Crystal record: W3Mo2CrN6 (C2/m)

The starting structure is that of MoN (P6_3/mmc), with 1/2 of the Mo replaced by W and 1/6 of the Mo replaced by Cr in one ordered arrangement.

The geometry is from PBE (VASP, 520 eV cutoff) under symmetry constraints. Single-point runs followed with r2SCAN+rVV10 (VASP). Values from the machine-learned potential MACE-MPA-0 follow a separate relaxation.

Computing times, on virtual CPUs of a shared server
Method | k-points | One run
PBE (VASP) | 10×10×5 | 3.7 min on 16 CPUs
r2SCAN+rVV10 (VASP) | 10×10×5 | 17 min on 16 CPUs
MACE-MPA-0 | n/a | under 1 s on 1 CPU
One run is the wall time to compute the 12-atom cell from scratch, at fixed geometry with those k-points, plus any analysis of its bands, orbitals and charges, which differs between methods.

A machine-learned potential finds that this structure, once disturbed, distorts and gains at least 6 meV per atom. The spins were started parallel, and another order may lie lower. The k-mesh alone can make changes of about 3% in the density of states, so its trend here is hardly resolved.

data_W3Mo2CrN6
_symmetry_space_group_name_H-M 'C2/m'
_symmetry_Int_Tables_number 12
_cell_length_a 12.319
_cell_length_b 2.864
_cell_length_c 7.492
_cell_angle_alpha 90
_cell_angle_beta 115.1
_cell_angle_gamma 90
loop_
_atom_site_label
_atom_site_fract_x
_atom_site_fract_y
_atom_site_fract_z
N1 0.4707 0 0.1985
N2 0.1929 0 0.1452
N3 0.1326 0 0.532
Cr1 0 0.5 0.5
Mo1 0.8279 0 0.1579
W1 0 0 0
W2 0.3357 0 0.6613

Property | Method and value
Formation energy (eV/atom) | PBE gives −0.316, MACE-MPA-0 gives −0.314
Spin moment per atom (μB) | PBE gives 0.17, r2SCAN+rVV10 gives 0.20
Volume per atom (Å³) | PBE gives 9.97, MACE-MPA-0 gives 9.76
Bulk modulus (GPa) | MACE-MPA-0 gives 404

It has no band gap in PBE, and the states at the Fermi level are mainly W d, Cr d and Mo d. Local-orbital PBE in the program SIESTA disagrees on the formation energy, giving −0.536 eV/atom.

At 0 K, MACE-MPA-0 finds no imaginary vibration in a supercell of 24 atoms.